Relaxed structures: H6VO3F3

Hydrostatic pressure was applied to H6VO3F3. The atoms and the lattice relaxed at each pressure.

H6VO3F3 (R3m), spin-polarized, relaxed in PBEsol (VASP):
{"group": "R3m", "cell": {"a": 7.074, "c": 8.46}, "sites": [["F", "9b", 0.2032, 0.4064, 0.5368], ["H", "18c", 0.0556, 0.3482, 0.1645], ["O", "9b", 0.0671, 0.5336, 0.8014], ["V", "3a", 0, 0, 0.0037]]}

H6VO3F3 (R3m), at 1.5 GPa, spin-polarized, relaxed in PBEsol (VASP):
{"group": "R3m", "cell": {"a": 7.116, "c": 7.705}, "sites": [["F", "9b", 0.2041, 0.4081, 0.5236], ["H", "18c", 0.0578, 0.3516, 0.1657], ["O", "9b", 0.0692, 0.5346, 0.8125], ["V", "3a", 0, 0, 0.0032]]}

H6VO3F3 (R3m), at 3 GPa, spin-polarized, relaxed in PBEsol (VASP):
{"group": "R3m", "cell": {"a": 7.102, "c": 7.436}, "sites": [["F", "9b", 0.2041, 0.4083, 0.5185], ["H", "18c", 0.0585, 0.3533, 0.1662], ["O", "9b", 0.0692, 0.5346, 0.8165], ["V", "3a", 0, 0, 0.0034]]}

H6VO3F3 (R3m), at 6 GPa, spin-polarized, relaxed in PBEsol (VASP):
{"group": "R3m", "cell": {"a": 7.058, "c": 7.145}, "sites": [["F", "9b", 0.2042, 0.4085, 0.5132], ["H", "18c", 0.0591, 0.356, "1/6"], ["O", "9b", 0.068, 0.534, 0.8206], ["V", "3a", 0, 0, 0.0045]]}
